Crystal record: GaNbC2 (P3m1)

This crystal was built from GaVC2 (P3m1; itself made from SiC by substitution) by replacing V by Nb.

The geometry is from PBE (VASP, 520 eV cutoff) under symmetry constraints. Values from the machine-learned potential PET-OMAD-S and revPBE (GPAW) follow a separate relaxation.

Computing times, on virtual CPUs of a shared server
Method | k-points | One run
PBE (VASP) | 11×11×2 | not given
revPBE (GPAW) | 11×11×2 | 1.7 min on 4 CPUs
rSCAN (GPAW) | 11×11×2 | 3.3 min on 6 CPUs
PET-OMAD-S | n/a | under 1 s on 1 CPU
One run is the wall time to compute the 12-atom cell from scratch, at fixed geometry with those k-points, plus any analysis of its bands, orbitals and charges, which differs between methods.

The density of states is a broadened average over interpolated bands, and can be 20% or more from the value at the Fermi level itself. The formation energy's elemental references include diamond-cubic C.

Property | Method and value
Formation energy (eV/atom) | PBE gives 0.361, PET-OMAD-S gives 0.412, revPBE gives 0.354
Volume per atom (Å³) | PBE gives 13.79, PET-OMAD-S gives 13.36, revPBE gives 14.15
Bulk modulus (GPa) | PET-OMAD-S gives 155
Density of states within 0.4 eV of E_F (states/eV per atom) | PBE gives 0.30, revPBE gives 0.29

It has no band gap in PBE, and the states at the Fermi level are mainly Nb d and C p.

At 0 K, PET-OMAD-S finds no imaginary vibration in a supercell of 48 atoms. In PBE it is unstable against its elements.

Trigonal, P3m1 (No. 156), with a = 3.410 Å, c = 16.429 Å
C 1a (0, 0, 0.8739), 1a (0, 0, 0.3765), 1b (1/3, 2/3, 0.7079), 1c (2/3, 1/3, 0.2062), 1c (2/3, 1/3, 0.5373), 1b (1/3, 2/3, 0.0383)
Nb 1b (1/3, 2/3, 0.1657), 1a (0, 0, 0.4990), 1a (0, 0, 0.9920)
Ga 1b (1/3, 2/3, 0.8313), 1c (2/3, 1/3, 0.3442), 1c (2/3, 1/3, 0.6740)